Relaxed structures: BaPbAl4S8

Biaxial strain was applied to BaPbAl4S8 in the (100) plane. Positive strain is tensile. The atoms and the rest of the lattice relaxed, so that the only stress is the imposed one.

BaPbAl4S8 (P422), -3% biaxial strain in the (100) plane, relaxed in HSE06 (VASP):
{"group": "P222", "cell": {"a": 5.731, "b": 7.382, "c": 7.794}, "sites": [["Al", "1c", 0, 0.5, 0], ["Al", "1d", 0, 0, 0.5], ["Al", "1e", 0.5, 0.5, 0], ["Al", "1f", 0.5, 0, 0.5], ["Ba", "1g", 0, 0.5, 0.5], ["Pb", "1a", 0, 0, 0], ["S", "4u", 0.2485, 0.3322, 0.8457], ["S", "4u", 0.2489, 0.1583, 0.337]]}

BaPbAl4S8 (P422), -3% biaxial strain in the (100) plane, relaxed in PBEsol (GPAW):
{"group": "P222", "cell": {"a": 5.724, "b": 7.262, "c": 7.659}, "sites": [["Al", "1c", 0, 0.5, 0], ["Al", "1d", 0, 0, 0.5], ["Al", "1e", 0.5, 0.5, 0], ["Al", "1f", 0.5, 0, 0.5], ["Ba", "1g", 0, 0.5, 0.5], ["Pb", "1a", 0, 0, 0], ["S", "4u", 0.2493, 0.3278, 0.8413], ["S", "4u", 0.2496, 0.161, 0.3312]]}

BaPbAl4S8 (P422), -3% biaxial strain in the (100) plane, relaxed in r2SCAN (VASP):
{"group": "P222", "cell": {"a": 5.728, "b": 7.386, "c": 7.801}, "sites": [["Al", "1c", 0, 0.5, 0], ["Al", "1d", 0, 0, 0.5], ["Al", "1e", 0.5, 0.5, 0], ["Al", "1f", 0.5, 0, 0.5], ["Ba", "1g", 0, 0.5, 0.5], ["Pb", "1a", 0, 0, 0], ["S", "4u", 0.2489, 0.3322, 0.8456], ["S", "4u", 0.2493, 0.1581, 0.3368]]}

BaPbAl4S8 (P422), -1.5% biaxial strain in the (100) plane, relaxed in HSE06 (VASP):
{"group": "P222", "cell": {"a": 5.82, "b": 7.496, "c": 7.693}, "sites": [["Al", "1c", 0, 0.5, 0], ["Al", "1d", 0, 0, 0.5], ["Al", "1e", 0.5, 0.5, 0], ["Al", "1f", 0.5, 0, 0.5], ["Ba", "1g", 0, 0.5, 0.5], ["Pb", "1a", 0, 0, 0], ["S", "4u", 0.248, 0.3344, 0.8457], ["S", "4u", 0.2482, 0.1563, 0.3368]]}

BaPbAl4S8 (P422), -1.5% biaxial strain in the (100) plane, relaxed in PBEsol (GPAW):
{"group": "P222", "cell": {"a": 5.813, "b": 7.375, "c": 7.567}, "sites": [["Al", "1c", 0, 0.5, 0], ["Al", "1d", 0, 0, 0.5], ["Al", "1e", 0.5, 0.5, 0], ["Al", "1f", 0.5, 0, 0.5], ["Ba", "1g", 0, 0.5, 0.5], ["Pb", "1a", 0, 0, 0], ["S", "4u", 0.2487, 0.3296, 0.8418], ["S", "4u", 0.2488, 0.1595, 0.3314]]}

BaPbAl4S8 (P422), -1.5% biaxial strain in the (100) plane, relaxed in r2SCAN (VASP):
{"group": "P222", "cell": {"a": 5.817, "b": 7.5, "c": 7.701}, "sites": [["Al", "1c", 0, 0.5, 0], ["Al", "1d", 0, 0, 0.5], ["Al", "1e", 0.5, 0.5, 0], ["Al", "1f", 0.5, 0, 0.5], ["Ba", "1g", 0, 0.5, 0.5], ["Pb", "1a", 0, 0, 0], ["S", "4u", 0.2484, 0.3343, 0.8456], ["S", "4u", 0.2486, 0.1563, 0.3367]]}

BaPbAl4S8 (P422), +1.5% biaxial strain in the (100) plane, relaxed in HSE06 (VASP):
{"group": "P222", "cell": {"a": 5.997, "b": 7.535, "c": 7.724}, "sites": [["Al", "1c", 0, 0.5, 0], ["Al", "1d", 0, 0, 0.5], ["Al", "1e", 0.5, 0.5, 0], ["Al", "1f", 0.5, 0, 0.5], ["Ba", "1g", 0, 0.5, 0.5], ["Pb", "1a", 0, 0, 0], ["S", "4u", 0.2468, 0.3367, 0.8481], ["S", "4u", 0.247, 0.1542, 0.3394]]}

BaPbAl4S8 (P422), +1.5% biaxial strain in the (100) plane, relaxed in PBEsol (GPAW):
{"group": "P222", "cell": {"a": 5.99, "b": 7.417, "c": 7.599}, "sites": [["Al", "1c", 0, 0.5, 0], ["Al", "1d", 0, 0, 0.5], ["Al", "1e", 0.5, 0.5, 0], ["Al", "1f", 0.5, 0, 0.5], ["Ba", "1g", 0, 0.5, 0.5], ["Pb", "1a", 0, 0, 0], ["S", "4u", 0.2473, 0.3321, 0.8442], ["S", "4u", 0.2474, 0.1573, 0.3341]]}

BaPbAl4S8 (P422), +1.5% biaxial strain in the (100) plane, relaxed in r2SCAN (VASP):
{"group": "P222", "cell": {"a": 5.994, "b": 7.538, "c": 7.729}, "sites": [["Al", "1c", 0, 0.5, 0], ["Al", "1d", 0, 0, 0.5], ["Al", "1e", 0.5, 0.5, 0], ["Al", "1f", 0.5, 0, 0.5], ["Ba", "1g", 0, 0.5, 0.5], ["Pb", "1a", 0, 0, 0], ["S", "4u", 0.2472, 0.3365, 0.8479], ["S", "4u", 0.2474, 0.1542, 0.3391]]}

BaPbAl4S8 (P422), +3% biaxial strain in the (100) plane, relaxed in HSE06 (VASP):
{"group": "P222", "cell": {"a": 6.086, "b": 7.468, "c": 7.839}, "sites": [["Al", "1c", 0, 0.5, 0], ["Al", "1d", 0, 0, 0.5], ["Al", "1e", 0.5, 0.5, 0], ["Al", "1f", 0.5, 0, 0.5], ["Ba", "1g", 0, 0.5, 0.5], ["Pb", "1a", 0, 0, 0], ["S", "4u", 0.2461, 0.3365, 0.8506], ["S", "4u", 0.2466, 0.1543, 0.3422]]}

BaPbAl4S8 (P422), +3% biaxial strain in the (100) plane, relaxed in PBEsol (GPAW):
{"group": "P222", "cell": {"a": 6.078, "b": 7.354, "c": 7.712}, "sites": [["Al", "1c", 0, 0.5, 0], ["Al", "1d", 0, 0, 0.5], ["Al", "1e", 0.5, 0.5, 0], ["Al", "1f", 0.5, 0, 0.5], ["Ba", "1g", 0, 0.5, 0.5], ["Pb", "1a", 0, 0, 0], ["S", "4u", 0.2465, 0.3323, 0.8463], ["S", "4u", 0.2469, 0.1569, 0.3366]]}

BaPbAl4S8 (P422), +3% biaxial strain in the (100) plane, relaxed in r2SCAN (VASP):
{"group": "P222", "cell": {"a": 6.082, "b": 7.471, "c": 7.843}, "sites": [["Al", "1c", 0, 0.5, 0], ["Al", "1d", 0, 0, 0.5], ["Al", "1e", 0.5, 0.5, 0], ["Al", "1f", 0.5, 0, 0.5], ["Ba", "1g", 0, 0.5, 0.5], ["Pb", "1a", 0, 0, 0], ["S", "4u", 0.2465, 0.3364, 0.8502], ["S", "4u", 0.247, 0.1542, 0.3417]]}

BaPbAl4S8 (P422), +3% biaxial strain in the (100) plane, other dimensions held, relaxed in HSE06 (VASP):
{"group": "P222", "cell": {"a": 6.086, "b": 7.61, "c": 7.839}, "sites": [["Al", "1c", 0, 0.5, 0], ["Al", "1d", 0, 0, 0.5], ["Al", "1e", 0.5, 0.5, 0], ["Al", "1f", 0.5, 0, 0.5], ["Ba", "1g", 0, 0.5, 0.5], ["Pb", "1a", 0, 0, 0], ["S", "4u", 0.2458, 0.3387, 0.851], ["S", "4u", 0.2461, 0.1525, 0.3426]]}

BaPbAl4S8 (P422), +3% biaxial strain in the (100) plane, other dimensions held, relaxed in PBEsol (GPAW):
{"group": "P222", "cell": {"a": 6.078, "b": 7.487, "c": 7.712}, "sites": [["Al", "1c", 0, 0.5, 0], ["Al", "1d", 0, 0, 0.5], ["Al", "1e", 0.5, 0.5, 0], ["Al", "1f", 0.5, 0, 0.5], ["Ba", "1g", 0, 0.5, 0.5], ["Pb", "1a", 0, 0, 0], ["S", "4u", 0.2461, 0.3342, 0.847], ["S", "4u", 0.2464, 0.1554, 0.3372]]}

BaPbAl4S8 (P422), +3% biaxial strain in the (100) plane, other dimensions held, relaxed in r2SCAN (VASP):
{"group": "P222", "cell": {"a": 6.082, "b": 7.614, "c": 7.843}, "sites": [["Al", "1c", 0, 0.5, 0], ["Al", "1d", 0, 0, 0.5], ["Al", "1e", 0.5, 0.5, 0], ["Al", "1f", 0.5, 0, 0.5], ["Ba", "1g", 0, 0.5, 0.5], ["Pb", "1a", 0, 0, 0], ["S", "4u", 0.2462, 0.3385, 0.8506], ["S", "4u", 0.2465, 0.1525, 0.3422]]}
